Relaxed structures: TiWAl4

Films of TiWAl4 with (010) faces were cut to different thicknesses. Each has the bulk's composition, and bare surfaces. Indices refer to the conventional cell of the ordered crystal (Amm2). The in-plane lattice was held at the bulk's, and all atoms relaxed.

TiWAl4 (Amm2), relaxed in PBEsol (VASP):
{"group": "Amm2", "cell": {"a": 4.023, "b": 3.819, "c": 11.856}, "sites": [["Al", "2a", 0, 0, 0.4989], ["Al", "2b", 0.5, 0, 0.3283], ["Al", "2b", 0.5, 0, 0.6731], ["Al", "2b", 0.5, 0, 0.9965], ["Ti", "2a", 0, 0, 0.1598], ["W", "2a", 0, 0, 0.8433]]}

The (010) surface of TiWAl4 (Amm2), 3.8 Å film, relaxed in PBEsol (VASP):
12
Lattice="11.8555 0 0 0 4.0233 0 0 0 14.9095" pbc="T T F"
Al 5.842 2.012 6.439
Al 9.913 2.012 6.368
Al 0.001 0 6.518
Ti 8.001 0 6.471
Al 2.011 2.012 6.53
W 3.871 0 6.721
W 9.799 0 8.188
Ti 2.074 0 8.439
Al 5.929 0 8.392
Al 7.938 2.012 8.379
Al 3.985 2.012 8.541
Al 11.769 2.012 8.471

The (010) surface of TiWAl4 (Amm2), 5.7 Å film, relaxed in PBEsol (VASP):
18
Lattice="11.8555 0 0 0 4.0233 0 0 0 16.819" pbc="T T F"
Al 5.851 2.012 6.349
Al 11.787 0 6.405
Al 2.137 2.012 6.382
Al 9.811 2.012 6.484
Ti 7.905 0 6.617
W 4.003 0 6.737
Ti 1.907 0 8.409
Al 5.947 0 8.409
W 9.944 0 8.409
Al 3.939 2.012 8.409
Al 7.928 2.012 8.409
Al 11.831 2.012 8.409
W 4.003 0 10.082
Ti 7.905 0 10.202
Al 9.811 2.012 10.335
Al 11.787 0 10.414
Al 2.137 2.012 10.437
Al 5.851 2.012 10.47

The (010) surface of TiWAl4 (Amm2), 7.6 Å film, relaxed in PBEsol (VASP):
24
Lattice="11.8555 0 0 0 4.0233 0 0 0 18.7285" pbc="T T F"
Al 11.808 0 6.292
Al 2.14 2.012 6.402
Al 5.834 2.012 6.4
Al 9.793 2.012 6.448
Ti 7.871 0 6.616
W 3.994 0 6.802
Al 11.847 2.012 8.268
Ti 1.902 0 8.421
Al 5.941 0 8.442
W 9.996 0 8.404
Al 7.94 2.012 8.401
Al 3.923 2.012 8.491
Al 9.85 2.012 10.237
Al 0.013 0 10.286
W 4.068 0 10.324
Ti 7.83 0 10.307
Al 2.012 2.012 10.328
Al 5.919 2.012 10.46
W 9.922 0 11.927
Ti 1.943 0 12.112
Al 3.865 2.012 12.281
Al 8.068 2.012 12.326
Al 11.762 2.012 12.329
Al 5.88 0 12.437
